Relaxed structures: In3AlSe6

In In3AlSe6, one In atom in 12 (4-fold site) was replaced by Zr, Sn or Hg. All runs used one cell of 40 atoms, in which the atoms and the lattice relaxed.

Zr substituting for In (4-fold site) in In3AlSe6 (Cm), 1 in 12, spin-polarized, relaxed in r2SCAN+D3(BJ):
40
Lattice="0 -7.8619 0 6.8241 -3.9309 -0.3899 5.7117 0 18.8309" pbc="T T T"
Se 5.809 -7.862 -0.169
Se 5.813 -3.931 -0.162
Se 2.397 -5.899 0.034
Se 2.397 -1.963 0.034
In 4.772 -9.827 1.602
In 4.772 -5.897 1.602
In 1.36 -7.862 1.807
In 1.36 -3.931 1.795
Se 7.12 -9.824 2.83
Se 7.12 -5.9 2.83
Se 3.712 -7.862 3.026
Se 3.709 -3.931 3.025
Se 8.399 -7.862 5.886
Se 8.416 -3.931 5.898
Se 5.055 -5.924 6.1
Se 5.055 -1.938 6.1
In 7.391 -9.83 7.338
In 7.391 -5.893 7.338
In 3.936 -3.931 7.321
In 3.926 -7.862 7.479
Se 6.477 -7.862 9.268
Se 6.482 -3.931 9.27
Se 3.01 -5.936 9.441
Se 3.01 -1.926 9.441
In 8.778 -7.862 10.895
Zr 8.786 -3.931 10.915
In 5.35 -5.873 11.093
In 5.35 -1.989 11.093
Se 7.749 -9.884 12.348
Se 7.749 -5.84 12.348
Se 4.256 -7.862 12.543
Se 4.277 -3.931 12.56
Se 9.052 -7.862 15.494
Se 9.056 -3.931 15.508
Se 5.644 -5.898 15.688
Se 5.644 -1.964 15.688
Al 11.384 -7.862 16.358
Al 11.388 -3.931 16.366
Al 7.972 -5.898 16.562
Al 7.972 -1.964 16.562

Zr substituting for In (4-fold site) in In3AlSe6 (Cm), 1 in 12, spin-polarized, relaxed in rVV10:
40
Lattice="0 -8.0304 0 6.9773 -4.0152 -0.3883 5.8468 0 18.8743" pbc="T T T"
Se 5.94 -8.03 -0.161
Se 5.949 -4.015 -0.148
Se 2.454 -6.028 0.047
Se 2.454 -2.002 0.047
In 4.88 -10.038 1.637
In 4.88 -6.023 1.637
In 1.392 -8.03 1.845
In 1.39 -4.015 1.825
Se 7.278 -10.033 2.901
Se 7.278 -6.028 2.901
Se 3.796 -8.03 3.097
Se 3.79 -4.015 3.094
Se 8.536 -8.03 5.824
Se 8.579 -4.015 5.814
Se 5.146 -6.053 6.036
Se 5.146 -1.978 6.036
In 3.975 -4.015 7.247
In 7.527 -10.059 7.314
In 7.527 -6.002 7.314
In 3.97 -8.03 7.446
Se 6.662 -8.03 9.304
Se 6.712 -4.015 9.297
Se 3.11 -6.087 9.472
Se 3.11 -1.943 9.472
In 8.987 -8.03 10.949
Zr 9.01 -4.015 11
In 5.473 -6.001 11.149
In 5.473 -2.029 11.149
Se 7.943 -10.111 12.434
Se 7.943 -5.95 12.434
Se 4.36 -8.03 12.65
Se 4.387 -4.015 12.653
Se 9.266 -8.03 15.485
Se 9.271 -4.015 15.509
Se 5.783 -6.024 15.68
Se 5.783 -2.007 15.68
Al 11.649 -8.03 16.368
Al 11.654 -4.015 16.381
Al 8.161 -6.026 16.576
Al 8.161 -2.005 16.576

Sn substituting for In (4-fold site) in In3AlSe6 (Cm), 1 in 12, spin-polarized, relaxed in r2SCAN+D3(BJ):
40
Lattice="0 -7.8607 0 6.8188 -3.9304 -0.3896 5.7097 0 18.859" pbc="T T T"
Se 5.803 -7.861 -0.167
Se 5.806 -3.93 -0.162
Se 2.394 -5.896 0.034
Se 2.394 -1.964 0.034
In 4.767 -9.826 1.606
In 4.767 -5.896 1.606
In 1.357 -7.861 1.804
In 1.358 -3.93 1.8
Se 7.114 -9.824 2.832
Se 7.114 -5.897 2.832
Se 3.706 -7.861 3.028
Se 3.706 -3.93 3.027
Se 8.449 -7.861 5.908
Se 8.372 -3.93 5.895
Se 5.012 -5.913 6.099
Se 5.012 -1.947 6.099
In 7.348 -9.805 7.293
In 7.348 -5.917 7.293
In 3.886 -7.861 7.457
In 3.974 -3.93 7.483
Se 6.446 -3.93 9.249
Se 6.53 -7.861 9.283
Se 3.083 -5.917 9.44
Se 3.083 -1.943 9.44
In 8.754 -7.861 10.942
Sn 8.782 -3.93 10.896
In 5.35 -5.884 11.126
In 5.35 -1.976 11.126
Se 7.719 -9.861 12.382
Se 7.719 -5.861 12.382
Se 4.296 -7.861 12.585
Se 4.279 -3.93 12.564
Se 9.046 -7.861 15.522
Se 9.051 -3.93 15.53
Se 5.641 -5.896 15.717
Se 5.641 -1.964 15.717
Al 11.377 -7.861 16.39
Al 11.379 -3.93 16.395
Al 7.968 -5.895 16.591
Al 7.968 -1.965 16.591

Sn substituting for In (4-fold site) in In3AlSe6 (Cm), 1 in 12, spin-polarized, relaxed in rVV10:
40
Lattice="0 -8.0302 0 6.9709 -4.0151 -0.3976 5.8172 0 18.8989" pbc="T T T"
Se 5.936 -8.03 -0.168
Se 5.939 -4.015 -0.161
Se 2.448 -6.025 0.04
Se 2.448 -2.006 0.04
In 4.874 -10.038 1.631
In 4.874 -6.023 1.631
In 1.389 -8.03 1.84
In 1.39 -4.015 1.833
Se 7.272 -10.036 2.892
Se 7.272 -6.025 2.892
Se 3.792 -8.03 3.091
Se 3.79 -4.015 3.088
Se 8.595 -8.03 5.822
Se 8.556 -4.015 5.843
Se 5.096 -6.035 6.022
Se 5.096 -1.996 6.022
In 7.473 -10.017 7.256
In 7.473 -6.044 7.256
In 3.972 -8.03 7.447
In 4.009 -4.015 7.424
Se 6.702 -8.03 9.274
Se 6.632 -4.015 9.26
Se 3.203 -6.033 9.459
Se 3.203 -1.997 9.459
Sn 8.952 -4.015 10.938
In 8.942 -8.03 10.99
In 5.445 -6.008 11.202
In 5.445 -2.023 11.202
Se 7.874 -10.07 12.466
Se 7.874 -5.99 12.466
Se 4.371 -8.03 12.685
Se 4.358 -4.015 12.679
Se 9.227 -8.03 15.506
Se 9.233 -4.015 15.515
Se 5.749 -6.025 15.703
Se 5.749 -2.006 15.703
Al 11.611 -8.03 16.388
Al 11.613 -4.015 16.396
Al 8.126 -6.023 16.597
Al 8.126 -2.007 16.597

Hg substituting for In (4-fold site) in In3AlSe6 (Cm), 1 in 12, spin-polarized, relaxed in r2SCAN+D3(BJ):
40
Lattice="0 -7.8255 0 6.8703 -3.9127 -0.4069 5.7121 0 18.9102" pbc="T T T"
Se 5.833 -7.825 -0.179
Se 5.83 -3.913 -0.185
Se 2.398 -5.868 0.017
Se 2.398 -1.958 0.017
In 4.803 -9.782 1.584
In 4.803 -5.869 1.584
In 1.365 -7.825 1.779
In 1.368 -3.913 1.785
Se 7.159 -9.784 2.807
Se 7.159 -5.867 2.807
Se 3.718 -7.825 3.012
Se 3.722 -3.913 3.011
Se 8.456 -7.825 5.876
Se 8.437 -3.913 5.929
Se 5.026 -5.88 6.077
Se 5.026 -1.945 6.077
In 7.327 -9.766 7.296
In 7.327 -5.885 7.296
In 3.901 -7.826 7.495
In 3.91 -3.913 7.47
Se 6.807 -7.826 9.227
Se 6.748 -3.913 9.302
Se 3.369 -5.843 9.411
Se 3.369 -1.982 9.411
Hg 8.841 -3.913 10.953
In 8.755 -7.826 11.05
In 5.343 -5.842 11.211
In 5.343 -1.983 11.211
Se 7.638 -9.752 12.457
Se 7.638 -5.899 12.457
Se 4.256 -7.825 12.602
Se 4.221 -3.913 12.641
Se 9.042 -7.826 15.568
Se 9.039 -3.913 15.558
Se 5.602 -5.868 15.771
Se 5.602 -1.958 15.771
Al 11.379 -7.825 16.426
Al 11.377 -3.913 16.42
Al 7.944 -5.868 16.621
Al 7.944 -1.958 16.621

Hg substituting for In (4-fold site) in In3AlSe6 (Cm), 1 in 12, spin-polarized, relaxed in rVV10:
40
Lattice="0 -8.0205 0 7.0247 -4.0103 -0.4588 5.6965 0 18.8884" pbc="T T T"
Se 5.953 -8.021 -0.203
Se 5.953 -4.01 -0.205
Se 2.453 -6.017 0.013
Se 2.453 -2.004 0.013
In 4.913 -10.027 1.605
In 4.913 -6.015 1.605
In 1.391 -8.021 1.806
In 1.394 -4.01 1.802
Se 7.338 -10.025 2.823
Se 7.338 -6.016 2.823
Se 3.808 -8.021 3.054
Se 3.807 -4.01 3.054
Se 8.619 -8.021 5.734
Se 8.626 -4.01 5.761
Se 5.152 -6.02 5.933
Se 5.152 -2.001 5.933
In 7.497 -10.024 7.211
In 7.497 -6.017 7.211
In 4 -8.021 7.383
In 3.987 -4.01 7.36
Se 6.982 -8.021 9.173
Se 6.87 -4.01 9.179
Se 3.455 -6.018 9.314
Se 3.455 -2.002 9.314
Hg 8.945 -4.01 10.84
In 8.704 -8.021 11.229
In 5.301 -6.006 11.262
In 5.301 -2.015 11.262
Se 7.637 -10.085 12.502
Se 7.637 -5.956 12.502
Se 4.175 -8.021 12.67
Se 4.139 -4.01 12.681
Se 9.083 -8.021 15.478
Se 9.084 -4.01 15.472
Se 5.563 -6.015 15.712
Se 5.563 -2.006 15.712
Al 11.479 -8.021 16.341
Al 11.478 -4.01 16.34
Al 7.968 -6.014 16.556
Al 7.968 -2.007 16.556
